Relaxed structures: In3Al5N8

In In3Al5N8, one Al atom in 10 (site 4 of 5) was replaced by Mg, Sn or Pb. All runs used one cell of 32 atoms, in which the atoms and the lattice relaxed.

Mg substituting for Al (site 4 of 5) in In3Al5N8 (Cm), 1 in 10, spin-polarized, relaxed in r2SCAN:
32
Lattice="6.0136 -1.6241 0.0078 -0.0044 -6.5127 -0.0011 -0.5944 1.6261 -10.1112" pbc="T T T"
Al 2.173 -3.262 -9.838
Mg 2.149 0.009 -9.777
In 4.9 -4.875 -9.337
In 4.889 -1.628 -9.328
N 5.009 -6.506 -7.998
N 5.035 -3.253 -7.991
N 2.097 -3.258 -7.85
N 2.087 0.002 -7.672
In 0.897 -4.876 -7.104
In 0.912 -1.634 -7.089
Al 3.68 -6.509 -6.69
Al 3.683 -3.255 -6.729
N 3.809 -4.869 -5.665
N 3.814 -1.64 -5.662
N 0.273 -4.882 -5.031
N 0.289 -1.636 -5.015
Al 5.403 -4.88 -4.557
Al 5.407 -1.629 -4.552
In 2.246 -4.88 -4.17
In 2.26 -1.632 -4.154
N 2.398 -6.507 -2.854
N 2.418 -3.262 -2.842
N 5.142 -4.896 -2.654
N 5.125 -1.613 -2.628
Al 4.145 -6.492 -2.1
Al 4.176 -3.274 -2.092
Al 0.892 -3.261 -1.715
Al 0.888 0.001 -1.713
N 0.938 -1.63 -0.752
N 1.071 -4.888 -0.671
N 3.694 -6.412 -0.29
N 3.679 -3.35 -0.289

Mg substituting for Al (site 4 of 5) in In3Al5N8 (Cm), 1 in 10, spin-polarized, relaxed in PBEsol:
32
Lattice="6.0102 -1.6253 0.0106 -0.0039 -6.5156 -0.0015 -0.5989 1.6262 -10.1055" pbc="T T T"
Al 2.163 -3.263 -9.824
Mg 2.136 0.007 -9.767
In 4.889 -4.879 -9.331
In 4.877 -1.63 -9.323
N 5.002 -6.511 -7.996
N 5.029 -3.256 -7.988
N 2.088 -3.26 -7.841
N 2.077 0.001 -7.666
In 0.891 -4.88 -7.104
In 0.907 -1.636 -7.088
Al 3.672 -6.513 -6.68
Al 3.673 -3.258 -6.72
N 3.805 -4.871 -5.656
N 3.81 -1.642 -5.654
N 0.276 -4.884 -5.033
N 0.292 -1.636 -5.016
Al 5.402 -4.882 -4.553
Al 5.406 -1.63 -4.547
In 2.242 -4.882 -4.168
In 2.257 -1.634 -4.151
N 2.399 -6.51 -2.855
N 2.421 -3.264 -2.843
N 5.146 -4.899 -2.65
N 5.126 -1.613 -2.624
Al 4.149 -6.495 -2.1
Al 4.182 -3.275 -2.088
Al 0.892 -3.263 -1.712
Al 0.886 0.002 -1.71
N 1.066 -4.89 -0.667
N 0.933 -1.63 -0.749
N 3.69 -6.417 -0.287
N 3.673 -3.349 -0.285

Sn substituting for Al (site 4 of 5) in In3Al5N8 (Cm), 1 in 10, spin-polarized, relaxed in r2SCAN:
32
Lattice="6.0639 -1.636 0.0202 -0.0016 -6.5501 0.0009 -0.6198 1.6387 -10.1283" pbc="T T T"
Al 2.156 -3.274 -9.821
Sn 2.111 0.013 -9.761
In 4.978 -4.895 -9.317
In 4.934 -1.652 -9.299
N 5.024 -6.543 -8.007
N 5.069 -3.278 -7.986
N 2.102 -3.275 -7.865
N 2.09 0 -7.605
In 0.87 -4.883 -7.103
In 0.891 -1.668 -7.07
Al 3.736 -6.547 -6.663
Al 3.698 -3.277 -6.745
N 3.85 -4.892 -5.663
N 3.852 -1.657 -5.662
N 0.257 -4.905 -5.015
N 0.281 -1.645 -4.987
Al 5.439 -4.903 -4.555
Al 5.442 -1.643 -4.559
In 2.259 -4.911 -4.195
In 2.274 -1.639 -4.166
N 2.415 -6.54 -2.854
N 2.438 -3.285 -2.852
N 5.171 -4.927 -2.634
N 5.148 -1.619 -2.618
Al 4.168 -6.525 -2.133
Al 4.195 -3.296 -2.121
Al 0.869 -6.519 -1.76
Al 0.886 -3.307 -1.764
N 0.93 -1.638 -0.807
N 1.098 -4.915 -0.686
N 3.75 -6.443 -0.279
N 3.727 -3.369 -0.275

Sn substituting for Al (site 4 of 5) in In3Al5N8 (Cm), 1 in 10, spin-polarized, relaxed in PBEsol:
32
Lattice="6.0642 -1.6385 0.0172 -0.0015 -6.5596 0.0004 -0.6152 1.6403 -10.107" pbc="T T T"
Al 2.157 -3.28 -9.795
Sn 2.143 0.009 -9.759
In 4.984 -4.9 -9.299
In 4.936 -1.659 -9.274
N 5.026 -6.554 -8.001
N 5.071 -3.285 -7.97
N 2.098 -3.281 -7.848
N 2.078 0.002 -7.632
In 0.868 -4.887 -7.088
In 0.893 -1.672 -7.057
Al 3.727 -6.556 -6.66
Al 3.692 -3.283 -6.727
N 3.843 -4.904 -5.655
N 3.843 -1.655 -5.655
N 0.257 -4.914 -5.008
N 0.279 -1.644 -4.983
Al 5.44 -4.912 -4.553
Al 5.441 -1.644 -4.554
In 2.255 -4.918 -4.184
In 2.269 -1.641 -4.159
N 2.42 -6.552 -2.848
N 2.443 -3.286 -2.846
N 5.184 -4.932 -2.627
N 5.158 -1.625 -2.607
Al 4.179 -6.534 -2.133
Al 4.205 -3.301 -2.123
Al 0.891 -3.311 -1.753
Al 0.873 -6.528 -1.749
N 0.947 -1.639 -0.774
N 1.098 -4.921 -0.679
N 3.753 -6.448 -0.278
N 3.733 -3.384 -0.276

Pb substituting for Al (site 4 of 5) in In3Al5N8 (Cm), 1 in 10, spin-polarized, relaxed in r2SCAN:
32
Lattice="6.0635 -1.6383 0.0362 -0.0047 -6.5707 0.0026 -0.6451 1.6462 -10.1851" pbc="T T T"
Al 2.139 -3.282 -9.896
Pb 2.031 0.03 -9.771
In 4.957 -4.903 -9.357
In 4.884 -1.655 -9.343
N 4.998 -6.562 -8.04
N 5.071 -3.28 -8.021
N 2.091 -3.288 -7.91
N 2.054 0.004 -7.409
In 0.842 -4.88 -7.125
In 0.876 -1.69 -7.084
Al 3.697 -3.285 -6.774
Al 3.741 -6.565 -6.647
N 3.857 -4.891 -5.674
N 3.863 -1.672 -5.674
N 0.25 -4.913 -5.041
N 0.289 -1.658 -5.003
Al 5.436 -4.912 -4.563
Al 5.446 -1.649 -4.571
In 2.256 -4.921 -4.21
In 2.282 -1.648 -4.173
N 2.394 -6.557 -2.872
N 2.433 -3.297 -2.86
N 5.157 -4.951 -2.669
N 5.125 -1.609 -2.648
Al 4.156 -6.535 -2.152
Al 4.207 -3.311 -2.125
Al 0.858 -3.322 -1.792
Al 0.835 0.035 -1.793
N 0.781 -1.642 -0.903
N 1.091 -4.936 -0.695
N 3.81 -6.394 -0.307
N 3.752 -3.432 -0.296

Pb substituting for Al (site 4 of 5) in In3Al5N8 (Cm), 1 in 10, spin-polarized, relaxed in PBEsol (doubtful):
32
Lattice="6.0617 -1.6411 0.0307 -0.0047 -6.5816 0.0017 -0.6362 1.6475 -10.1621" pbc="T T T"
Al 2.138 -3.289 -9.864
Pb 2.072 0.023 -9.777
In 4.963 -4.908 -9.337
In 4.894 -1.664 -9.315
N 5 -6.572 -8.032
N 5.073 -3.289 -8.001
N 2.086 -3.294 -7.886
N 2.048 0.005 -7.455
In 0.845 -4.892 -7.116
In 0.881 -1.69 -7.071
Al 3.691 -3.292 -6.756
Al 3.729 -6.576 -6.644
N 3.848 -4.903 -5.666
N 3.854 -1.672 -5.666
N 0.256 -4.924 -5.037
N 0.293 -1.658 -4.995
Al 5.44 -4.922 -4.566
Al 5.447 -1.651 -4.568
In 2.254 -4.929 -4.199
In 2.281 -1.65 -4.161
N 2.396 -6.568 -2.866
N 2.441 -3.302 -2.853
N 5.17 -4.961 -2.673
N 5.13 -1.612 -2.641
Al 4.165 -6.54 -2.154
Al 4.223 -3.323 -2.126
Al 0.832 -6.546 -1.779
Al 0.862 -3.328 -1.782
N 0.79 -1.644 -0.876
N 1.088 -4.943 -0.688
N 3.811 -6.387 -0.306
N 3.762 -3.459 -0.296
